Relaxed structures: PdSe

A uniaxial stress strained PdSe along [100]. Positive strain is tensile. The atoms and the rest of the lattice relaxed, so that the only stress is the imposed one.

PdSe (P42/m), -2% uniaxial strain along [100], relaxed in PBEsol (Quantum ESPRESSO):
{"group": "P2/m", "cell": {"a": 6.585, "b": 6.955, "c": 6.79, "beta": 90.71}, "sites": [["Pd", "1c", 0, 0, 0.5], ["Pd", "1e", 0.5, 0.5, 0], ["Pd", "2i", 0, 0.2526, 0], ["Pd", "2m", 0.4738, 0, 0.2662], ["Pd", "2n", 0.2606, 0.5, 0.5288], ["Se", "4o", 0.1949, 0.2288, 0.3083], ["Se", "4o", 0.3063, 0.2727, 0.8029]]}

PdSe (P42/m), -1% uniaxial strain along [100], relaxed in PBEsol (Quantum ESPRESSO):
{"group": "P2/m", "cell": {"a": 6.652, "b": 6.936, "c": 6.754, "beta": 90.35}, "sites": [["Pd", "1c", 0, 0, 0.5], ["Pd", "1e", 0.5, 0.5, 0], ["Pd", "2i", 0, 0.2513, 0], ["Pd", "2m", 0.4728, 0, 0.2642], ["Pd", "2n", 0.2616, 0.5, 0.5285], ["Se", "4o", 0.1951, 0.2286, 0.3075], ["Se", "4o", 0.3065, 0.2722, 0.8038]]}

PdSe (P42/m), +1% uniaxial strain along [100], relaxed in PBEsol (Quantum ESPRESSO):
{"group": "P2/m", "cell": {"a": 6.684, "b": 6.901, "c": 6.787, "beta": 90.35}, "sites": [["Pd", "1d", 0.5, 0, 0], ["Pd", "1f", 0, 0.5, 0.5], ["Pd", "2i", 0, 0.2487, 0], ["Pd", "2m", 0.2606, 0, 0.529], ["Pd", "2n", 0.4722, 0.5, 0.2632], ["Se", "4o", 0.1945, 0.2713, 0.3069], ["Se", "4o", 0.306, 0.2279, 0.8044]]}

PdSe (P42/m), +2% uniaxial strain along [100], relaxed in PBEsol (Quantum ESPRESSO):
{"group": "P2/m", "cell": {"a": 6.65, "b": 6.884, "c": 6.854, "beta": 90.68}, "sites": [["Pd", "1d", 0.5, 0, 0], ["Pd", "1f", 0, 0.5, 0.5], ["Pd", "2i", 0, 0.2475, 0], ["Pd", "2m", 0.2589, 0, 0.5298], ["Pd", "2n", 0.4725, 0.5, 0.2641], ["Se", "4o", 0.1937, 0.2708, 0.3071], ["Se", "4o", 0.3053, 0.2276, 0.8041]]}

PdSe (P42/m), +2% uniaxial strain along [100], other dimensions held, relaxed in PBEsol (Quantum ESPRESSO):
{"group": "P2/m", "cell": {"a": 6.719, "b": 6.918, "c": 6.854, "beta": 90.0}, "sites": [["Pd", "1d", 0.5, 0, 0], ["Pd", "1f", 0, 0.5, 0.5], ["Pd", "2i", 0, 0.2477, 0], ["Pd", "2m", 0.2597, 0, 0.4709], ["Pd", "2n", 0.4707, 0.5, 0.7381], ["Se", "4o", 0.1929, 0.271, 0.6937], ["Se", "4o", 0.3069, 0.2269, 0.1956]]}
